Relaxed structures: Cd3Zn5S6Te2

In Cd3Zn5S6Te2, every Cd atom was replaced by Mg, Hg or Pb. Each began in the structure of Cd3Zn5S6Te2, and the atoms and the lattice relaxed within its symmetry.

Cd3Zn5S6Te2 (P3m1), relaxed in r2SCAN:
{"group": "P3m1", "cell": {"a": 4.069, "c": 26.675}, "sites": [["Cd", "1a", 0, 0, 0.2562], ["Cd", "1a", 0, 0, 0.8607], ["Cd", "1c", "2/3", "1/3", 0.1262], ["S", "1a", 0, 0, 0.3515], ["S", "1a", 0, 0, 0.7136], ["S", "1b", "1/3", "2/3", 0.0919], ["S", "1b", "1/3", "2/3", 0.6013], ["S", "1c", "2/3", "1/3", 0.2212], ["S", "1c", "2/3", "1/3", 0.8258], ["Te", "1a", 0, 0, 0.966], ["Te", "1c", "2/3", "1/3", 0.4752], ["Zn", "1a", 0, 0, 0.6261], ["Zn", "1b", "1/3", "2/3", 0.0053], ["Zn", "1b", "1/3", "2/3", 0.5144], ["Zn", "1c", "2/3", "1/3", 0.3765], ["Zn", "1c", "2/3", "1/3", 0.7385]]}

Cd3Zn5S6Te2 (P3m1), relaxed in r2SCAN+rVV10+SOC:
{"group": "P3m1", "cell": {"a": 4.048, "c": 26.571}, "sites": [["Cd", "1a", 0, 0, 0.2564], ["Cd", "1a", 0, 0, 0.8607], ["Cd", "1c", "2/3", "1/3", 0.1264], ["S", "1a", 0, 0, 0.3516], ["S", "1a", 0, 0, 0.7136], ["S", "1b", "1/3", "2/3", 0.0919], ["S", "1b", "1/3", "2/3", 0.6014], ["S", "1c", "2/3", "1/3", 0.2212], ["S", "1c", "2/3", "1/3", 0.8257], ["Te", "1a", 0, 0, 0.9658], ["Te", "1c", "2/3", "1/3", 0.4751], ["Zn", "1a", 0, 0, 0.626], ["Zn", "1b", "1/3", "2/3", 0.0054], ["Zn", "1b", "1/3", "2/3", 0.5145], ["Zn", "1c", "2/3", "1/3", 0.3764], ["Zn", "1c", "2/3", "1/3", 0.7383]]}

Cd3Zn5S6Te2 (P3m1), relaxed in HISS+SOC:
{"group": "P3m1", "cell": {"a": 4.061, "c": 26.613}, "sites": [["Cd", "1a", 0, 0, 0.2555], ["Cd", "1a", 0, 0, 0.8609], ["Cd", "1c", "2/3", "1/3", 0.1262], ["S", "1a", 0, 0, 0.3506], ["S", "1a", 0, 0, 0.714], ["S", "1b", "1/3", "2/3", 0.0925], ["S", "1b", "1/3", "2/3", 0.6012], ["S", "1c", "2/3", "1/3", 0.2211], ["S", "1c", "2/3", "1/3", 0.8267], ["Te", "1a", 0, 0, 0.9661], ["Te", "1c", "2/3", "1/3", 0.4747], ["Zn", "1a", 0, 0, 0.6263], ["Zn", "1b", "1/3", "2/3", 0.0056], ["Zn", "1b", "1/3", "2/3", 0.5141], ["Zn", "1c", "2/3", "1/3", 0.3758], ["Zn", "1c", "2/3", "1/3", 0.7391]]}

Mg3Zn5S6Te2 (P3m1), relaxed in PBEsol:
{"group": "P3m1", "cell": {"a": 4.0, "c": 26.098}, "sites": [["Mg", "1a", 0, 0, 0.2518], ["Mg", "1a", 0, 0, 0.8602], ["Mg", "1c", "2/3", "1/3", 0.1268], ["S", "1a", 0, 0, 0.346], ["S", "1a", 0, 0, 0.7158], ["S", "1b", "1/3", "2/3", 0.097], ["S", "1b", "1/3", "2/3", 0.6013], ["S", "1c", "2/3", "1/3", 0.2208], ["S", "1c", "2/3", "1/3", 0.8306], ["Te", "1a", 0, 0, 0.967], ["Te", "1c", "2/3", "1/3", 0.472], ["Zn", "1a", 0, 0, 0.6264], ["Zn", "1b", "1/3", "2/3", 0.0087], ["Zn", "1b", "1/3", "2/3", 0.5129], ["Zn", "1c", "2/3", "1/3", 0.3715], ["Zn", "1c", "2/3", "1/3", 0.7415]]}

Mg3Zn5S6Te2 (P3m1), relaxed in r2SCAN+rVV10+SOC:
{"group": "P3m1", "cell": {"a": 4.006, "c": 26.123}, "sites": [["Mg", "1a", 0, 0, 0.2514], ["Mg", "1a", 0, 0, 0.8603], ["Mg", "1c", "2/3", "1/3", 0.1269], ["S", "1a", 0, 0, 0.3453], ["S", "1a", 0, 0, 0.716], ["S", "1b", "1/3", "2/3", 0.0974], ["S", "1b", "1/3", "2/3", 0.6014], ["S", "1c", "2/3", "1/3", 0.2207], ["S", "1c", "2/3", "1/3", 0.8311], ["Te", "1a", 0, 0, 0.967], ["Te", "1c", "2/3", "1/3", 0.4718], ["Zn", "1a", 0, 0, 0.6265], ["Zn", "1b", "1/3", "2/3", 0.0089], ["Zn", "1b", "1/3", "2/3", 0.5128], ["Zn", "1c", "2/3", "1/3", 0.3712], ["Zn", "1c", "2/3", "1/3", 0.7418]]}

Mg3Zn5S6Te2 (P3m1), relaxed in HISS+SOC:
{"group": "P3m1", "cell": {"a": 4.016, "c": 26.193}, "sites": [["Mg", "1a", 0, 0, 0.251], ["Mg", "1a", 0, 0, 0.8606], ["Mg", "1c", "2/3", "1/3", 0.1269], ["S", "1a", 0, 0, 0.3447], ["S", "1a", 0, 0, 0.7163], ["S", "1b", "1/3", "2/3", 0.0976], ["S", "1b", "1/3", "2/3", 0.6011], ["S", "1c", "2/3", "1/3", 0.2205], ["S", "1c", "2/3", "1/3", 0.8316], ["Te", "1a", 0, 0, 0.9673], ["Te", "1c", "2/3", "1/3", 0.4715], ["Zn", "1a", 0, 0, 0.6267], ["Zn", "1b", "1/3", "2/3", 0.0089], ["Zn", "1b", "1/3", "2/3", 0.5124], ["Zn", "1c", "2/3", "1/3", 0.3707], ["Zn", "1c", "2/3", "1/3", 0.7424]]}

Mg3Zn5S6Te2 (P3m1), relaxed in HSE06:
{"group": "P3m1", "cell": {"a": 4.037, "c": 26.305}, "sites": [["Mg", "1a", 0, 0, 0.2506], ["Mg", "1a", 0, 0, 0.8609], ["Mg", "1c", "2/3", "1/3", 0.1269], ["S", "1a", 0, 0, 0.3441], ["S", "1a", 0, 0, 0.7166], ["S", "1b", "1/3", "2/3", 0.0979], ["S", "1b", "1/3", "2/3", 0.6012], ["S", "1c", "2/3", "1/3", 0.2204], ["S", "1c", "2/3", "1/3", 0.8323], ["Te", "1a", 0, 0, 0.9673], ["Te", "1c", "2/3", "1/3", 0.4712], ["Zn", "1a", 0, 0, 0.6269], ["Zn", "1b", "1/3", "2/3", 0.009], ["Zn", "1b", "1/3", "2/3", 0.5122], ["Zn", "1c", "2/3", "1/3", 0.3702], ["Zn", "1c", "2/3", "1/3", 0.7428]]}

Hg3Zn5S6Te2 (P3m1), relaxed in PBEsol:
{"group": "P3m1", "cell": {"a": 4.045, "c": 26.611}, "sites": [["Hg", "1a", 0, 0, 0.2576], ["Hg", "1a", 0, 0, 0.8614], ["Hg", "1c", "2/3", "1/3", 0.1267], ["S", "1a", 0, 0, 0.3528], ["S", "1a", 0, 0, 0.7132], ["S", "1b", "1/3", "2/3", 0.0905], ["S", "1b", "1/3", "2/3", 0.6014], ["S", "1c", "2/3", "1/3", 0.221], ["S", "1c", "2/3", "1/3", 0.8248], ["Te", "1a", 0, 0, 0.9653], ["Te", "1c", "2/3", "1/3", 0.4754], ["Zn", "1a", 0, 0, 0.626], ["Zn", "1b", "1/3", "2/3", 0.0047], ["Zn", "1b", "1/3", "2/3", 0.515], ["Zn", "1c", "2/3", "1/3", 0.3769], ["Zn", "1c", "2/3", "1/3", 0.7377]]}

Hg3Zn5S6Te2 (P3m1), relaxed in r2SCAN+rVV10+SOC:
{"group": "P3m1", "cell": {"a": 4.047, "c": 26.674}, "sites": [["Hg", "1a", 0, 0, 0.2576], ["Hg", "1a", 0, 0, 0.8619], ["Hg", "1c", "2/3", "1/3", 0.1268], ["S", "1a", 0, 0, 0.3525], ["S", "1a", 0, 0, 0.7132], ["S", "1b", "1/3", "2/3", 0.0904], ["S", "1b", "1/3", "2/3", 0.6013], ["S", "1c", "2/3", "1/3", 0.2208], ["S", "1c", "2/3", "1/3", 0.8248], ["Te", "1a", 0, 0, 0.9653], ["Te", "1c", "2/3", "1/3", 0.4753], ["Zn", "1a", 0, 0, 0.6261], ["Zn", "1b", "1/3", "2/3", 0.0048], ["Zn", "1b", "1/3", "2/3", 0.515], ["Zn", "1c", "2/3", "1/3", 0.3767], ["Zn", "1c", "2/3", "1/3", 0.7379]]}

Hg3Zn5S6Te2 (P3m1), relaxed in HISS+SOC:
{"group": "P3m1", "cell": {"a": 4.062, "c": 26.616}, "sites": [["Hg", "1a", 0, 0, 0.256], ["Hg", "1a", 0, 0, 0.8622], ["Hg", "1c", "2/3", "1/3", 0.1262], ["S", "1a", 0, 0, 0.3508], ["S", "1a", 0, 0, 0.7139], ["S", "1b", "1/3", "2/3", 0.0917], ["S", "1b", "1/3", "2/3", 0.6011], ["S", "1c", "2/3", "1/3", 0.2207], ["S", "1c", "2/3", "1/3", 0.8267], ["Te", "1a", 0, 0, 0.9659], ["Te", "1c", "2/3", "1/3", 0.4746], ["Zn", "1a", 0, 0, 0.6264], ["Zn", "1b", "1/3", "2/3", 0.0049], ["Zn", "1b", "1/3", "2/3", 0.5142], ["Zn", "1c", "2/3", "1/3", 0.3758], ["Zn", "1c", "2/3", "1/3", 0.7392]]}

Hg3Zn5S6Te2 (P3m1), relaxed in HSE06:
{"group": "P3m1", "cell": {"a": 4.095, "c": 26.827}, "sites": [["Hg", "1a", 0, 0, 0.2566], ["Hg", "1a", 0, 0, 0.862], ["Hg", "1c", "2/3", "1/3", 0.1262], ["S", "1a", 0, 0, 0.3516], ["S", "1a", 0, 0, 0.7137], ["S", "1b", "1/3", "2/3", 0.0912], ["S", "1b", "1/3", "2/3", 0.6011], ["S", "1c", "2/3", "1/3", 0.2208], ["S", "1c", "2/3", "1/3", 0.8261], ["Te", "1a", 0, 0, 0.9658], ["Te", "1c", "2/3", "1/3", 0.475], ["Zn", "1a", 0, 0, 0.6263], ["Zn", "1b", "1/3", "2/3", 0.0046], ["Zn", "1b", "1/3", "2/3", 0.5143], ["Zn", "1c", "2/3", "1/3", 0.3764], ["Zn", "1c", "2/3", "1/3", 0.7387]]}

Pb3Zn5S6Te2 (P3m1), unstable to distortion according to a learned potential, relaxed in PBEsol:
{"group": "P3m1", "cell": {"a": 3.996, "c": 30.145}, "sites": [["Pb", "1a", 0, 0, 0.2751], ["Pb", "1a", 0, 0, 0.8484], ["Pb", "1c", "2/3", "1/3", 0.1252], ["S", "1a", 0, 0, 0.3792], ["S", "1a", 0, 0, 0.7007], ["S", "1b", "1/3", "2/3", 0.0766], ["S", "1b", "1/3", "2/3", 0.6017], ["S", "1c", "2/3", "1/3", 0.2263], ["S", "1c", "2/3", "1/3", 0.7994], ["Te", "1a", 0, 0, 0.9628], ["Te", "1c", "2/3", "1/3", 0.4885], ["Zn", "1a", 0, 0, 0.6224], ["Zn", "1b", "1/3", "2/3", 0.5245], ["Zn", "1b", "1/3", "2/3", 0.9993], ["Zn", "1c", "2/3", "1/3", 0.399], ["Zn", "1c", "2/3", "1/3", 0.7213]]}

Pb3Zn5S6Te2 (P3m1), unstable to distortion according to a learned potential, relaxed in r2SCAN+rVV10+SOC:
{"group": "P3m1", "cell": {"a": 4.0, "c": 30.366}, "sites": [["Pb", "1a", 0, 0, 0.2751], ["Pb", "1a", 0, 0, 0.8478], ["Pb", "1c", "2/3", "1/3", 0.1239], ["S", "1a", 0, 0, 0.3806], ["S", "1a", 0, 0, 0.7008], ["S", "1b", "1/3", "2/3", 0.0755], ["S", "1b", "1/3", "2/3", 0.6023], ["S", "1c", "2/3", "1/3", 0.2267], ["S", "1c", "2/3", "1/3", 0.7989], ["Te", "1a", 0, 0, 0.9626], ["Te", "1c", "2/3", "1/3", 0.4895], ["Zn", "1a", 0, 0, 0.6227], ["Zn", "1b", "1/3", "2/3", 0.5252], ["Zn", "1b", "1/3", "2/3", 0.9982], ["Zn", "1c", "2/3", "1/3", 0.3997], ["Zn", "1c", "2/3", "1/3", 0.721]]}

Pb3Zn5S6Te2 (P3m1), unstable to distortion according to a learned potential, relaxed in HISS+SOC:
{"group": "P3m1", "cell": {"a": 4.027, "c": 30.458}, "sites": [["Pb", "1a", 0, 0, 0.2737], ["Pb", "1a", 0, 0, 0.847], ["Pb", "1c", "2/3", "1/3", 0.1219], ["S", "1a", 0, 0, 0.3811], ["S", "1a", 0, 0, 0.7017], ["S", "1b", "1/3", "2/3", 0.0755], ["S", "1b", "1/3", "2/3", 0.6031], ["S", "1c", "2/3", "1/3", 0.227], ["S", "1c", "2/3", "1/3", 0.8001], ["Te", "1a", 0, 0, 0.9627], ["Te", "1c", "2/3", "1/3", 0.4904], ["Zn", "1a", 0, 0, 0.623], ["Zn", "1b", "1/3", "2/3", 0.5254], ["Zn", "1b", "1/3", "2/3", 0.997], ["Zn", "1c", "2/3", "1/3", 0.3996], ["Zn", "1c", "2/3", "1/3", 0.7213]]}

Pb3Zn5S6Te2 (P3m1), unstable to distortion according to a learned potential, relaxed in HSE06:
{"group": "P3m1", "cell": {"a": 4.094, "c": 30.047}, "sites": [["Pb", "1a", 0, 0, 0.274], ["Pb", "1a", 0, 0, 0.8484], ["Pb", "1c", "2/3", "1/3", 0.124], ["S", "1a", 0, 0, 0.3785], ["S", "1a", 0, 0, 0.7024], ["S", "1b", "1/3", "2/3", 0.0772], ["S", "1b", "1/3", "2/3", 0.6025], ["S", "1c", "2/3", "1/3", 0.2265], ["S", "1c", "2/3", "1/3", 0.802], ["Te", "1a", 0, 0, 0.9632], ["Te", "1c", "2/3", "1/3", 0.4893], ["Zn", "1a", 0, 0, 0.6218], ["Zn", "1b", "1/3", "2/3", 0.5227], ["Zn", "1b", "1/3", "2/3", 0.9976], ["Zn", "1c", "2/3", "1/3", 0.3989], ["Zn", "1c", "2/3", "1/3", 0.7214]]}

Pb3Zn5S6Te2 (P3m1), held on the lattice of Cd3Zn5S6Te2, relaxed in r2SCAN:
{"group": "P3m1", "cell": {"a": 4.069, "c": 26.676}, "sites": [["Pb", "1a", 0, 0, 0.2773], ["Pb", "1a", 0, 0, 0.8484], ["Pb", "1c", "2/3", "1/3", 0.1259], ["S", "1a", 0, 0, 0.3823], ["S", "1a", 0, 0, 0.7042], ["S", "1b", "1/3", "2/3", 0.0779], ["S", "1b", "1/3", "2/3", 0.6051], ["S", "1c", "2/3", "1/3", 0.2285], ["S", "1c", "2/3", "1/3", 0.802], ["Te", "1a", 0, 0, 0.9631], ["Te", "1c", "2/3", "1/3", 0.4897], ["Zn", "1a", 0, 0, 0.6188], ["Zn", "1b", "1/3", "2/3", 0.5206], ["Zn", "1b", "1/3", "2/3", 0.9945], ["Zn", "1c", "2/3", "1/3", 0.3947], ["Zn", "1c", "2/3", "1/3", 0.7174]]}

Pb3Zn5S6Te2 (P3m1), held on the lattice of Cd3Zn5S6Te2, relaxed in PBEsol:
{"group": "P3m1", "cell": {"a": 4.036, "c": 26.474}, "sites": [["Pb", "1a", 0, 0, 0.2784], ["Pb", "1a", 0, 0, 0.8484], ["Pb", "1c", "2/3", "1/3", 0.1269], ["S", "1a", 0, 0, 0.3833], ["S", "1a", 0, 0, 0.704], ["S", "1b", "1/3", "2/3", 0.0782], ["S", "1b", "1/3", "2/3", 0.6053], ["S", "1c", "2/3", "1/3", 0.2289], ["S", "1c", "2/3", "1/3", 0.8015], ["Te", "1a", 0, 0, 0.9627], ["Te", "1c", "2/3", "1/3", 0.489], ["Zn", "1a", 0, 0, 0.6182], ["Zn", "1b", "1/3", "2/3", 0.5206], ["Zn", "1b", "1/3", "2/3", 0.9948], ["Zn", "1c", "2/3", "1/3", 0.3936], ["Zn", "1c", "2/3", "1/3", 0.7166]]}

Pb3Zn5S6Te2 (P3m1), held on the lattice of Cd3Zn5S6Te2, relaxed in r2SCAN+rVV10+SOC:
{"group": "P3m1", "cell": {"a": 4.048, "c": 26.57}, "sites": [["Pb", "1a", 0, 0, 0.2779], ["Pb", "1a", 0, 0, 0.8484], ["Pb", "1c", "2/3", "1/3", 0.1262], ["S", "1a", 0, 0, 0.3829], ["S", "1a", 0, 0, 0.7042], ["S", "1b", "1/3", "2/3", 0.0778], ["S", "1b", "1/3", "2/3", 0.6053], ["S", "1c", "2/3", "1/3", 0.2286], ["S", "1c", "2/3", "1/3", 0.8017], ["Te", "1a", 0, 0, 0.9629], ["Te", "1c", "2/3", "1/3", 0.4896], ["Zn", "1a", 0, 0, 0.6185], ["Zn", "1b", "1/3", "2/3", 0.5207], ["Zn", "1b", "1/3", "2/3", 0.9945], ["Zn", "1c", "2/3", "1/3", 0.3943], ["Zn", "1c", "2/3", "1/3", 0.7169]]}

Pb3Zn5S6Te2 (P3m1), held on the lattice of Cd3Zn5S6Te2, relaxed in HISS+SOC:
{"group": "P3m1", "cell": {"a": 4.061, "c": 26.612}, "sites": [["Pb", "1a", 0, 0, 0.2761], ["Pb", "1a", 0, 0, 0.8485], ["Pb", "1c", "2/3", "1/3", 0.1253], ["S", "1a", 0, 0, 0.3812], ["S", "1a", 0, 0, 0.7047], ["S", "1b", "1/3", "2/3", 0.0784], ["S", "1b", "1/3", "2/3", 0.6051], ["S", "1c", "2/3", "1/3", 0.2283], ["S", "1c", "2/3", "1/3", 0.8033], ["Te", "1a", 0, 0, 0.9634], ["Te", "1c", "2/3", "1/3", 0.4894], ["Zn", "1a", 0, 0, 0.6192], ["Zn", "1b", "1/3", "2/3", 0.5203], ["Zn", "1b", "1/3", "2/3", 0.9946], ["Zn", "1c", "2/3", "1/3", 0.3943], ["Zn", "1c", "2/3", "1/3", 0.7183]]}

Pb3Zn5S6Te2 (P3m1), held on the lattice of Cd3Zn5S6Te2, relaxed in HSE06:
{"group": "P3m1", "cell": {"a": 4.087, "c": 26.764}, "sites": [["Pb", "1a", 0, 0, 0.2762], ["Pb", "1a", 0, 0, 0.8486], ["Pb", "1c", "2/3", "1/3", 0.1256], ["S", "1a", 0, 0, 0.3811], ["S", "1a", 0, 0, 0.7046], ["S", "1b", "1/3", "2/3", 0.0786], ["S", "1b", "1/3", "2/3", 0.6051], ["S", "1c", "2/3", "1/3", 0.2283], ["S", "1c", "2/3", "1/3", 0.8031], ["Te", "1a", 0, 0, 0.9632], ["Te", "1c", "2/3", "1/3", 0.4893], ["Zn", "1a", 0, 0, 0.6191], ["Zn", "1b", "1/3", "2/3", 0.5204], ["Zn", "1b", "1/3", "2/3", 0.9948], ["Zn", "1c", "2/3", "1/3", 0.3943], ["Zn", "1c", "2/3", "1/3", 0.7182]]}
